Relaxed structures: Bi2BrI5

Sheets with different numbers of (001) layers were taken from layered Bi2BrI5, stacked as in the bulk. Indices refer to the conventional cell of the ordered crystal (Cm). On the hexagonal axes of the simpler crystal in which Br and I aren't told apart, (001) is of the type {0001}. Each sheet stands free in vacuum, and its atoms and in-plane lattice relaxed.

A sheet of Bi2BrI5 (Cm), 1 layer, relaxed in PBE+D3(BJ):
8
Lattice="7.465 -0.0044 0 -3.6699 6.5006 0 0 0 16.672" pbc="T T F"
I 1.275 2.183 6.508
I 4.977 0.015 6.554
I -2.431 4.343 6.554
Bi 3.746 2.176 8.371
Bi 0.056 4.332 8.371
Br 2.471 4.231 9.992
I 2.518 0.012 10.205
I -1.226 2.199 10.205

A sheet of Bi2BrI5 (Cm), 2 layers, relaxed in PBE+D3(BJ):
16
Lattice="7.4511 -0.0021 0 -3.6611 6.4896 0 0 0 23.5424" pbc="T T F"
I 1.284 2.197 6.485
I 4.963 0.021 6.55
I -2.419 4.333 6.55
Bi 3.736 2.177 8.37
Bi 0.062 4.324 8.37
Br 2.484 4.251 9.994
I 2.455 0.01 10.162
I -1.197 2.144 10.162
I 1.3 2.225 13.385
I 5.047 0.064 13.456
I -2.423 4.428 13.456
Bi 3.774 2.227 15.245
Bi 0.087 4.381 15.245
Br 2.492 4.265 16.878
I 2.548 0.067 17.085
I -1.193 2.253 17.085

A sheet of Bi2BrI5 (Cm), 4 layers, relaxed in PBE+D3(BJ):
32
Lattice="7.4425 -0.0009 0 -3.6558 6.4828 0 0 0 37.283" pbc="T T F"
I 4.959 0.022 6.535
I 1.282 2.194 6.471
I -2.416 4.33 6.535
Bi 3.733 2.176 8.357
Bi 0.063 4.321 8.357
Br 2.485 4.253 9.979
I 2.45 0.011 10.151
I -1.194 2.14 10.151
I 5.034 0.07 13.446
I 1.308 2.239 13.362
I -2.412 4.42 13.446
Bi 3.768 2.23 15.238
Bi 0.092 4.377 15.238
Br 2.508 4.293 16.867
I 2.489 0.066 17.037
I -1.165 2.201 17.037
I 1.338 2.291 20.244
I 5.068 0.124 20.328
I -2.381 4.475 20.328
Bi 3.799 2.284 22.119
Bi 0.124 4.431 22.119
Br 2.537 4.343 23.752
I 2.522 0.12 23.919
I -1.134 2.256 23.919
I 1.361 2.329 27.14
I 5.108 0.173 27.21
I -2.358 4.534 27.21
Bi 3.834 2.335 29
Bi 0.151 4.486 29
Br 2.555 4.373 30.634
I 2.607 0.177 30.842
I -1.126 2.358 30.842
